Relaxed structures: MoB

A uniaxial stress strained MoB along [010]. Positive strain is tensile. The atoms and the rest of the lattice relaxed, so that the only stress is the imposed one.

MoB (Cmcm), relaxed in r2SCAN (our DFT code):
{"group": "Cmcm", "cell": {"a": 3.146, "b": 8.495, "c": 3.083}, "sites": [["B", "4c", 0, 0.4402, 0.75], ["Mo", "4c", 0, 0.1444, 0.75]]}

MoB (Cmcm), relaxed in r2SCAN+D3(BJ)-ATM (our DFT code):
{"group": "Cmcm", "cell": {"a": 3.139, "b": 8.477, "c": 3.077}, "sites": [["B", "4c", 0, 0.4401, 0.75], ["Mo", "4c", 0, 0.1446, 0.75]]}

MoB (Cmcm), relaxed in HSE06 (our DFT code):
{"group": "Cmcm", "cell": {"a": 3.129, "b": 8.437, "c": 3.075}, "sites": [["B", "4c", 0, 0.4397, 0.75], ["Mo", "4c", 0, 0.1443, 0.75]]}

MoB (Cmcm), -1.6% uniaxial strain along [010], relaxed in r2SCAN (our DFT code):
{"group": "Cmcm", "cell": {"a": 3.161, "b": 8.36, "c": 3.097}, "sites": [["B", "4c", 0, 0.4395, 0.75], ["Mo", "4c", 0, 0.1444, 0.75]]}

MoB (Cmcm), -1.6% uniaxial strain along [010], relaxed in PBEsol (GPAW):
{"group": "Cmcm", "cell": {"a": 3.147, "b": 8.322, "c": 3.082}, "sites": [["B", "4c", 0, 0.4393, 0.75], ["Mo", "4c", 0, 0.1447, 0.75]]}

MoB (Cmcm), -1.6% uniaxial strain along [010], relaxed in r2SCAN+D3(BJ)-ATM (our DFT code):
{"group": "Cmcm", "cell": {"a": 3.154, "b": 8.341, "c": 3.09}, "sites": [["B", "4c", 0, 0.4395, 0.75], ["Mo", "4c", 0, 0.1446, 0.75]]}

MoB (Cmcm), -1.6% uniaxial strain along [010], relaxed in HSE06 (our DFT code):
{"group": "Cmcm", "cell": {"a": 3.146, "b": 8.301, "c": 3.086}, "sites": [["B", "4c", 0, 0.4392, 0.75], ["Mo", "4c", 0, 0.1444, 0.75]]}

MoB (Cmcm), -0.8% uniaxial strain along [010], relaxed in r2SCAN (our DFT code):
{"group": "Cmcm", "cell": {"a": 3.153, "b": 8.428, "c": 3.09}, "sites": [["B", "4c", 0, 0.4398, 0.75], ["Mo", "4c", 0, 0.1444, 0.75]]}

MoB (Cmcm), -0.8% uniaxial strain along [010], relaxed in PBEsol (GPAW):
{"group": "Cmcm", "cell": {"a": 3.139, "b": 8.39, "c": 3.075}, "sites": [["B", "4c", 0, 0.4396, 0.75], ["Mo", "4c", 0, 0.1447, 0.75]]}

MoB (Cmcm), -0.8% uniaxial strain along [010], relaxed in r2SCAN+D3(BJ)-ATM (our DFT code):
{"group": "Cmcm", "cell": {"a": 3.146, "b": 8.409, "c": 3.084}, "sites": [["B", "4c", 0, 0.4398, 0.75], ["Mo", "4c", 0, 0.1446, 0.75]]}

MoB (Cmcm), -0.8% uniaxial strain along [010], relaxed in HSE06 (our DFT code):
{"group": "Cmcm", "cell": {"a": 3.138, "b": 8.368, "c": 3.081}, "sites": [["B", "4c", 0, 0.4394, 0.75], ["Mo", "4c", 0, 0.1443, 0.75]]}

MoB (Cmcm), +0.8% uniaxial strain along [010], relaxed in r2SCAN (our DFT code):
{"group": "Cmcm", "cell": {"a": 3.139, "b": 8.564, "c": 3.076}, "sites": [["B", "4c", 0, 0.4405, 0.75], ["Mo", "4c", 0, 0.1444, 0.75]]}

MoB (Cmcm), +0.8% uniaxial strain along [010], relaxed in PBEsol (GPAW):
{"group": "Cmcm", "cell": {"a": 3.124, "b": 8.525, "c": 3.062}, "sites": [["B", "4c", 0, 0.4403, 0.75], ["Mo", "4c", 0, 0.1447, 0.75]]}

MoB (Cmcm), +0.8% uniaxial strain along [010], relaxed in r2SCAN+D3(BJ)-ATM (our DFT code):
{"group": "Cmcm", "cell": {"a": 3.132, "b": 8.545, "c": 3.07}, "sites": [["B", "4c", 0, 0.4405, 0.75], ["Mo", "4c", 0, 0.1446, 0.75]]}

MoB (Cmcm), +0.8% uniaxial strain along [010], relaxed in HSE06 (our DFT code):
{"group": "Cmcm", "cell": {"a": 3.122, "b": 8.503, "c": 3.069}, "sites": [["B", "4c", 0, 0.44, 0.75], ["Mo", "4c", 0, 0.1443, 0.75]]}

MoB (Cmcm), +1.6% uniaxial strain along [010], relaxed in r2SCAN (our DFT code):
{"group": "Cmcm", "cell": {"a": 3.132, "b": 8.632, "c": 3.069}, "sites": [["B", "4c", 0, 0.4409, 0.75], ["Mo", "4c", 0, 0.1443, 0.75]]}

MoB (Cmcm), +1.6% uniaxial strain along [010], relaxed in PBEsol (GPAW):
{"group": "Cmcm", "cell": {"a": 3.117, "b": 8.593, "c": 3.055}, "sites": [["B", "4c", 0, 0.4407, 0.75], ["Mo", "4c", 0, 0.1446, 0.75]]}

MoB (Cmcm), +1.6% uniaxial strain along [010], relaxed in r2SCAN+D3(BJ)-ATM (our DFT code):
{"group": "Cmcm", "cell": {"a": 3.125, "b": 8.612, "c": 3.063}, "sites": [["B", "4c", 0, 0.4409, 0.75], ["Mo", "4c", 0, 0.1445, 0.75]]}

MoB (Cmcm), +1.6% uniaxial strain along [010], relaxed in HSE06 (our DFT code):
{"group": "Cmcm", "cell": {"a": 3.115, "b": 8.571, "c": 3.062}, "sites": [["B", "4c", 0, 0.4402, 0.75], ["Mo", "4c", 0, 0.1443, 0.75]]}

MoB (Cmcm), +1.6% uniaxial strain along [010], other dimensions held, relaxed in r2SCAN (our DFT code):
{"group": "Cmcm", "cell": {"a": 3.146, "b": 8.632, "c": 3.083}, "sites": [["B", "4c", 0, 0.4408, 0.75], ["Mo", "4c", 0, 0.1442, 0.75]]}

MoB (Cmcm), +1.6% uniaxial strain along [010], other dimensions held, relaxed in PBEsol (GPAW):
{"group": "Cmcm", "cell": {"a": 3.132, "b": 8.593, "c": 3.068}, "sites": [["B", "4c", 0, 0.4406, 0.75], ["Mo", "4c", 0, 0.1445, 0.75]]}

MoB (Cmcm), +1.6% uniaxial strain along [010], other dimensions held, relaxed in r2SCAN+D3(BJ)-ATM (our DFT code):
{"group": "Cmcm", "cell": {"a": 3.139, "b": 8.612, "c": 3.077}, "sites": [["B", "4c", 0, 0.4408, 0.75], ["Mo", "4c", 0, 0.1444, 0.75]]}

MoB (Cmcm), +1.6% uniaxial strain along [010], other dimensions held, relaxed in HSE06 (our DFT code):
{"group": "Cmcm", "cell": {"a": 3.129, "b": 8.571, "c": 3.075}, "sites": [["B", "4c", 0, 0.4402, 0.75], ["Mo", "4c", 0, 0.1441, 0.75]]}
